Relaxed structures: SrPd2Ge2

In SrPd2Ge2, a fraction x of the Pd atoms was replaced by Au. Every composition used one cell of 10 atoms with 4 of these sites, and the atoms and the lattice relaxed.

SrPd2Ge2 (Fmmm), relaxed in r2SCAN (VASP):
{"group": "Fmmm", "cell": {"a": 6.211, "b": 6.22, "c": 10.309}, "sites": [["Ge", "8i", 0, 0, 0.3706], ["Pd", "8f", 0.25, 0.25, 0.25], ["Sr", "4a", 0, 0, 0]]}

SrPd2Ge2 (Fmmm), relaxed in PBEsol (VASP):
{"group": "Fmmm", "cell": {"a": 6.157, "b": 6.169, "c": 10.233}, "sites": [["Ge", "8i", 0, 0, 0.3713], ["Pd", "8f", 0.25, 0.25, 0.25], ["Sr", "4a", 0, 0, 0]]}

Sr2Pd3AuGe4 (C222), relaxed in PBEsol (VASP):
{"group": "C222", "cell": {"a": 6.229, "b": 10.202, "c": 6.23}, "sites": [["Au", "2c", 0, 0.5, 0.5], ["Ge", "8l", 0.2441, 0.123, 0.2435], ["Pd", "2a", 0, 0, 0], ["Pd", "2b", 0, 0.5, 0], ["Pd", "2d", 0, 0, 0.5], ["Sr", "4k", 0.25, 0.25, 0.7474]]}

SrPdAuGe2 (F222), relaxed in r2SCAN (VASP):
{"group": "F222", "cell": {"a": 6.336, "b": 6.349, "c": 10.244}, "sites": [["Au", "4d", 0.25, 0.25, 0.75], ["Ge", "8g", 0, 0, 0.3749], ["Pd", "4c", 0.25, 0.25, 0.25], ["Sr", "4a", 0, 0, 0]]}

SrPdAuGe2 (F222), relaxed in PBEsol (VASP):
{"group": "F222", "cell": {"a": 6.288, "b": 6.297, "c": 10.177}, "sites": [["Au", "4d", 0.25, 0.25, 0.75], ["Ge", "8g", 0, 0, 0.3748], ["Pd", "4c", 0.25, 0.25, 0.25], ["Sr", "4a", 0, 0, 0]]}

Sr2PdAu3Ge4 (C222), relaxed in PBEsol (VASP):
{"group": "C222", "cell": {"a": 6.351, "b": 10.203, "c": 6.346}, "sites": [["Au", "2b", 0, 0.5, 0], ["Au", "2c", 0, 0.5, 0.5], ["Au", "2d", 0, 0, 0.5], ["Ge", "8l", 0.2429, 0.1262, 0.2429], ["Pd", "2a", 0, 0, 0], ["Sr", "4k", 0.25, 0.25, 0.7468]]}

SrAu2Ge2 (Fmmm), relaxed in r2SCAN (VASP):
{"group": "Fmmm", "cell": {"a": 6.415, "b": 6.425, "c": 10.404}, "sites": [["Au", "8f", 0.25, 0.25, 0.25], ["Ge", "8i", 0, 0, 0.3793], ["Sr", "4a", 0, 0, 0]]}

SrAu2Ge2 (Fmmm), relaxed in PBEsol (VASP):
{"group": "Fmmm", "cell": {"a": 6.366, "b": 6.372, "c": 10.341}, "sites": [["Au", "8f", 0.25, 0.25, 0.25], ["Ge", "8i", 0, 0, 0.3787], ["Sr", "4a", 0, 0, 0]]}
